Relaxed structures: NbW3S6Te2

In NbW3S6Te2, one S atom in 18 (site 2 of 6) was replaced by N, Cl or I. All runs used one cell of 36 atoms, in which the atoms and the lattice relaxed.

NbW3S6Te2 (P3m1), relaxed in r2SCAN+D3(BJ):
{"group": "P3m1", "cell": {"a": 3.295, "c": 25.385}, "sites": [["Nb", "1b", "1/3", "2/3", 0.8792], ["S", "1b", "1/3", "2/3", 0.0595], ["S", "1b", "1/3", "2/3", 0.1793], ["S", "1b", "1/3", "2/3", 0.5595], ["S", "1c", "2/3", "1/3", 0.4422], ["S", "1c", "2/3", "1/3", 0.8175], ["S", "1c", "2/3", "1/3", 0.9406], ["Te", "1b", "1/3", "2/3", 0.6934], ["Te", "1c", "2/3", "1/3", 0.3081], ["W", "1b", "1/3", "2/3", 0.3839], ["W", "1c", "2/3", "1/3", 0.1194], ["W", "1c", "2/3", "1/3", 0.6174]]}

NbW3S6Te2 (P3m1), relaxed in rVV10:
{"group": "P3m1", "cell": {"a": 3.345, "c": 25.595}, "sites": [["Nb", "1c", "2/3", "1/3", 0.1203], ["S", "1b", "1/3", "2/3", 0.0586], ["S", "1b", "1/3", "2/3", 0.1823], ["S", "1b", "1/3", "2/3", 0.5577], ["S", "1c", "2/3", "1/3", 0.441], ["S", "1c", "2/3", "1/3", 0.8205], ["S", "1c", "2/3", "1/3", 0.941], ["Te", "1b", "1/3", "2/3", 0.6929], ["Te", "1c", "2/3", "1/3", 0.3059], ["W", "1b", "1/3", "2/3", 0.3827], ["W", "1b", "1/3", "2/3", 0.8807], ["W", "1c", "2/3", "1/3", 0.6163]]}

NbW3S6Te2 (P3m1), relaxed in HSE06+D3(BJ):
{"group": "P3m1", "cell": {"a": 3.235, "c": 24.4}, "sites": [["Nb", "1b", "1/3", "2/3", 0.8787], ["S", "1b", "1/3", "2/3", 0.0579], ["S", "1b", "1/3", "2/3", 0.1827], ["S", "1b", "1/3", "2/3", 0.5571], ["S", "1c", "2/3", "1/3", 0.444], ["S", "1c", "2/3", "1/3", 0.8147], ["S", "1c", "2/3", "1/3", 0.9427], ["Te", "1b", "1/3", "2/3", 0.6967], ["Te", "1c", "2/3", "1/3", 0.3044], ["W", "1b", "1/3", "2/3", 0.3832], ["W", "1c", "2/3", "1/3", 0.1203], ["W", "1c", "2/3", "1/3", 0.6176]]}

N substituting for S (site 2 of 6) in NbW3S6Te2 (P3m1), 1 in 18, relaxed in r2SCAN+D3(BJ):
{"group": "P31m", "cell": {"a": 5.694, "c": 25.381}, "sites": [["N", "1a", 0, 0, 0.5797], ["Nb", "1a", 0, 0, 0.8784], ["Nb", "2b", "1/3", "2/3", 0.8785], ["S", "1a", 0, 0, 0.0591], ["S", "1a", 0, 0, 0.179], ["S", "2b", "1/3", "2/3", 0.0591], ["S", "2b", "1/3", "2/3", 0.179], ["S", "2b", "1/3", "2/3", 0.5587], ["S", "3c", 0, 0.6662, 0.8167], ["S", "3c", 0, 0.6668, 0.4424], ["S", "3c", 0, 0.6669, 0.94], ["Te", "1a", 0, 0, 0.6975], ["Te", "2b", "1/3", "2/3", 0.6899], ["Te", "3c", 0, 0.6667, 0.308], ["W", "1a", 0, 0, 0.3838], ["W", "2b", "1/3", "2/3", 0.3838], ["W", "3c", 0, 0.6667, 0.1191], ["W", "3c", 0, 0.6868, 0.6152]]}

N substituting for S (site 2 of 6) in NbW3S6Te2 (P3m1), 1 in 18, relaxed in rVV10:
{"group": "P31m", "cell": {"a": 5.781, "c": 25.551}, "sites": [["N", "1a", 0, 0, 0.4205], ["Nb", "1a", 0, 0, 0.1213], ["Nb", "2b", "1/3", "2/3", 0.1211], ["S", "1a", 0, 0, 0.8207], ["S", "1a", 0, 0, 0.9416], ["S", "2b", "1/3", "2/3", 0.4422], ["S", "2b", "1/3", "2/3", 0.8207], ["S", "2b", "1/3", "2/3", 0.9416], ["S", "3c", 0, 0.3331, 0.0593], ["S", "3c", 0, 0.3332, 0.557], ["S", "3c", 0, 0.3339, 0.1834], ["Te", "1a", 0, 0, 0.3017], ["Te", "2b", "1/3", "2/3", 0.3096], ["Te", "3c", 0, 0.3333, 0.6928], ["W", "1a", 0, 0, 0.616], ["W", "2b", "1/3", "2/3", 0.616], ["W", "3c", 0, 0.3133, 0.3852], ["W", "3c", 0, 0.3333, 0.8811]]}

N substituting for S (site 2 of 6) in NbW3S6Te2 (P3m1), 1 in 18, relaxed in HSE06+D3(BJ):
{"group": "P31m", "cell": {"a": 5.593, "c": 24.382}, "sites": [["N", "1a", 0, 0, 0.578], ["Nb", "1a", 0, 0, 0.8778], ["Nb", "2b", "1/3", "2/3", 0.8781], ["S", "1a", 0, 0, 0.0573], ["S", "1a", 0, 0, 0.1823], ["S", "2b", "1/3", "2/3", 0.0573], ["S", "2b", "1/3", "2/3", 0.1823], ["S", "2b", "1/3", "2/3", 0.5564], ["S", "3c", 0, 0.666, 0.8137], ["S", "3c", 0, 0.667, 0.9421], ["S", "3c", 0, 0.667, 0.4444], ["Te", "1a", 0, 0, 0.7004], ["Te", "2b", "1/3", "2/3", 0.6935], ["Te", "3c", 0, 0.6667, 0.3043], ["W", "1a", 0, 0, 0.3833], ["W", "2b", "1/3", "2/3", 0.3832], ["W", "3c", 0, 0.6667, 0.1199], ["W", "3c", 0, 0.6851, 0.6154]]}

Cl substituting for S (site 2 of 6) in NbW3S6Te2 (P3m1), 1 in 18, relaxed in r2SCAN+D3(BJ):
{"group": "P31m", "cell": {"a": 5.7, "c": 25.215}, "sites": [["Cl", "1a", 0, 0, 0.439], ["Nb", "1a", 0, 0, 0.1229], ["Nb", "2b", "1/3", "2/3", 0.123], ["S", "1a", 0, 0, 0.8219], ["S", "1a", 0, 0, 0.9426], ["S", "2b", "1/3", "2/3", 0.4376], ["S", "2b", "1/3", "2/3", 0.8219], ["S", "2b", "1/3", "2/3", 0.9426], ["S", "3c", 0, 0.6666, 0.0613], ["S", "3c", 0, 0.6666, 0.5575], ["S", "3c", 0, 0.6667, 0.1853], ["Te", "1a", 0, 0, 0.3035], ["Te", "2b", "1/3", "2/3", 0.2998], ["Te", "3c", 0, 0.6666, 0.6928], ["W", "1a", 0, 0, 0.6166], ["W", "2b", "1/3", "2/3", 0.6166], ["W", "3c", 0, 0.6526, 0.3778], ["W", "3c", 0, 0.6667, 0.8822]]}

Cl substituting for S (site 2 of 6) in NbW3S6Te2 (P3m1), 1 in 18, relaxed in rVV10:
{"group": "P31m", "cell": {"a": 5.789, "c": 25.448}, "sites": [["Cl", "1a", 0, 0, 0.5598], ["Nb", "1a", 0, 0, 0.8779], ["Nb", "2b", "1/3", "2/3", 0.8778], ["S", "1a", 0, 0, 0.0572], ["S", "1a", 0, 0, 0.1786], ["S", "2b", "1/3", "2/3", 0.0572], ["S", "2b", "1/3", "2/3", 0.1786], ["S", "2b", "1/3", "2/3", 0.5609], ["S", "3c", 0, 0.6666, 0.9398], ["S", "3c", 0, 0.6667, 0.4428], ["S", "3c", 0, 0.6668, 0.8153], ["Te", "1a", 0, 0, 0.6958], ["Te", "2b", "1/3", "2/3", 0.7003], ["Te", "3c", 0, 0.6666, 0.3064], ["W", "1a", 0, 0, 0.3834], ["W", "2b", "1/3", "2/3", 0.3834], ["W", "3c", 0, 0.6499, 0.6214], ["W", "3c", 0, 0.6667, 0.118]]}

Cl substituting for S (site 2 of 6) in NbW3S6Te2 (P3m1), 1 in 18, relaxed in HSE06+D3(BJ):
{"group": "P31m", "cell": {"a": 5.596, "c": 24.326}, "sites": [["Cl", "1a", 0, 0, 0.4419], ["Nb", "1a", 0, 0, 0.1224], ["Nb", "2b", "1/3", "2/3", 0.1224], ["S", "1a", 0, 0, 0.8186], ["S", "1a", 0, 0, 0.9439], ["S", "2b", "1/3", "2/3", 0.4403], ["S", "2b", "1/3", "2/3", 0.8186], ["S", "2b", "1/3", "2/3", 0.9439], ["S", "3c", 0, 0.6665, 0.5562], ["S", "3c", 0, 0.6667, 0.0583], ["S", "3c", 0, 0.6667, 0.1869], ["Te", "1a", 0, 0, 0.3002], ["Te", "2b", "1/3", "2/3", 0.2982], ["Te", "3c", 0, 0.6667, 0.6967], ["W", "1a", 0, 0, 0.6176], ["W", "2b", "1/3", "2/3", 0.6176], ["W", "3c", 0, 0.6581, 0.3785], ["W", "3c", 0, 0.6667, 0.8811]]}

I substituting for S (site 2 of 6) in NbW3S6Te2 (P3m1), 1 in 18, relaxed in r2SCAN+D3(BJ):
{"group": "P31m", "cell": {"a": 5.723, "c": 25.506}, "sites": [["I", "1a", 0, 0, 0.4471], ["Nb", "1a", 0, 0, 0.1203], ["Nb", "2b", "1/3", "2/3", 0.1205], ["S", "1a", 0, 0, 0.8235], ["S", "1a", 0, 0, 0.9425], ["S", "2b", "1/3", "2/3", 0.4327], ["S", "2b", "1/3", "2/3", 0.8235], ["S", "2b", "1/3", "2/3", 0.9425], ["S", "3c", 0, 0.333, 0.1818], ["S", "3c", 0, 0.3335, 0.0596], ["S", "3c", 0, 0.3347, 0.563], ["Te", "1a", 0, 0, 0.3026], ["Te", "2b", "1/3", "2/3", 0.2955], ["Te", "3c", 0, 0.3331, 0.6964], ["W", "1a", 0, 0, 0.6211], ["W", "2b", "1/3", "2/3", 0.6213], ["W", "3c", 0, 0.3333, 0.8829], ["W", "3c", 0, 0.3564, 0.3734]]}

I substituting for S (site 2 of 6) in NbW3S6Te2 (P3m1), 1 in 18, relaxed in rVV10:
{"group": "P31m", "cell": {"a": 5.812, "c": 25.741}, "sites": [["I", "1a", 0, 0, 0.5519], ["Nb", "1a", 0, 0, 0.8805], ["Nb", "2b", "1/3", "2/3", 0.8803], ["S", "1a", 0, 0, 0.0573], ["S", "1a", 0, 0, 0.177], ["S", "2b", "1/3", "2/3", 0.0573], ["S", "2b", "1/3", "2/3", 0.177], ["S", "2b", "1/3", "2/3", 0.5656], ["S", "3c", 0, 0.6653, 0.4373], ["S", "3c", 0, 0.6665, 0.9415], ["S", "3c", 0, 0.6671, 0.8188], ["Te", "1a", 0, 0, 0.6962], ["Te", "2b", "1/3", "2/3", 0.7049], ["Te", "3c", 0, 0.6669, 0.3029], ["W", "1a", 0, 0, 0.3789], ["W", "2b", "1/3", "2/3", 0.3787], ["W", "3c", 0, 0.639, 0.6258], ["W", "3c", 0, 0.6666, 0.1173]]}

I substituting for S (site 2 of 6) in NbW3S6Te2 (P3m1), 1 in 18, relaxed in HSE06+D3(BJ):
{"group": "P31m", "cell": {"a": 5.616, "c": 24.565}, "sites": [["I", "1a", 0, 0, 0.5495], ["Nb", "1a", 0, 0, 0.8797], ["Nb", "2b", "1/3", "2/3", 0.8796], ["S", "1a", 0, 0, 0.056], ["S", "1a", 0, 0, 0.1798], ["S", "2b", "1/3", "2/3", 0.056], ["S", "2b", "1/3", "2/3", 0.1798], ["S", "2b", "1/3", "2/3", 0.5647], ["S", "3c", 0, 0.6644, 0.4389], ["S", "3c", 0, 0.6666, 0.943], ["S", "3c", 0, 0.667, 0.816], ["Te", "1a", 0, 0, 0.7017], ["Te", "2b", "1/3", "2/3", 0.7062], ["Te", "3c", 0, 0.6672, 0.3001], ["W", "1a", 0, 0, 0.3785], ["W", "2b", "1/3", "2/3", 0.3781], ["W", "3c", 0, 0.6519, 0.626], ["W", "3c", 0, 0.6667, 0.118]]}
